Computed properties of Sc2Co2Si (C2/c)

The starting structure is a calculated one from the Alexandria database (agm005833054).

Method
The geometry is from r2SCAN (our DFT code, 500 eV cutoff) under symmetry constraints. Single-point runs followed with the hybrid HSE06 (our DFT code). Values from PBEsol (our DFT code) and the machine-learned potential MACE-MPA-0 follow a separate relaxation.

Computing times, on virtual CPUs of a shared AMD EPYC server
Method | k-points | One run
r2SCAN (our DFT code) | 8×8×5 | 1.7 min on 1 CPU
r2SCAN (VASP) | 8×8×5 | not given
PBEsol (our DFT code) | 8×8×5 | 63 s on 1 CPU
TASK (VASP) | 8×8×5 | not given
r2SCAN+rVV10 (our DFT code) | 8×8×5 | 1.7 min on 2 CPUs
HSE06 (our DFT code) | 8×8×5 | 68 s on 8 CPUs
HSE12s (our DFT code) | 8×8×5 | 74 s on 8 CPUs
MACE-MPA-0 | n/a | under 1 s on 1 CPU
One run is the wall time to compute the 10-atom cell from scratch, at fixed geometry with those k-points, plus any analysis of its bands, orbitals and charges, which differs between methods.

The properties listed below are for a state with no moment on Co. HSE06 tends to make a metal's bands too wide and its moments too large, so a GGA is often nearer to measurement. The density of states is a broadened average over interpolated bands, and can be 20% or more from the value at the Fermi level itself.

Structure
The crystal is monoclinic (C2/c). Its primitive cell in extended XYZ format, in Å:
10
Lattice="4.3819 -2.5093 0.0046 4.3819 2.5093 0.0046 -1.6076 0 6.825" pbc="T T T"
Si 3.176 0.65 5.123
Si 3.98 -0.65 1.711
Sc 0.259 0.726 4.423
Sc 6.897 -0.726 2.411
Sc 6.093 0.726 5.824
Sc 1.063 -0.726 1.01
Co 5.547 -0.704 0.025
Co 1.609 0.704 6.809
Co 2.413 -0.704 3.397
Co 4.743 0.704 3.438

Properties
Property | r2SCAN | HSE06 | PBEsol | MACE-MPA-0
Formation energy (eV/atom) | −0.526 | n/a | −0.656 | −0.617
Volume per atom (Å³) | 15.01 | n/a | 14.72 | 15.10
Bulk modulus (GPa) | n/a | n/a | 136 | 115
Density of states at E_F (states/eV per atom) | 0.83 | 0.58 | 0.85 | n/a
Shear modulus (GPa) | n/a | n/a | 45 | 47
Debye temperature from elasticity (K) | n/a | n/a | 397 | 404

It has no band gap in r2SCAN, and the states at the Fermi level are mainly Co d and Sc d. It has none in HSE06 or HSE12s either.

Stability
At 0 K, PBEsol finds no imaginary vibration at the zone centre.